Relaxed structures: PdNiGe2

Films of PdNiGe2 with (100) faces were cut to different thicknesses. Each has the bulk's composition, and bare surfaces. Indices refer to the conventional cell of the ordered crystal (Pmn21). The in-plane lattice was held at the bulk's, and all atoms relaxed.

The (100) surface of PdNiGe2 (Pmn21), 7.1 Å film, relaxed in PBE (VASP):
16
Lattice="5.6289 0 0 0 6.0981 0 0 0 18.349" pbc="T T F"
Ge 3.268 5.777 6.544
Pd 1.316 1.141 6.582
Ge 0.437 3.504 6.556
Ni 4.234 1.857 6.851
Pd 4.258 4.212 8.218
Ge 5.323 0.462 8.347
Ge 2.468 2.547 8.28
Ni 1.456 4.892 8.284
Ge 0.306 3.511 10.002
Pd 1.371 1.163 10.131
Ni 4.173 1.843 10.065
Ge 3.161 5.596 10.069
Ni 1.395 4.906 11.498
Ge 5.191 0.455 11.793
Ge 2.361 2.728 11.805
Pd 4.313 4.191 11.767
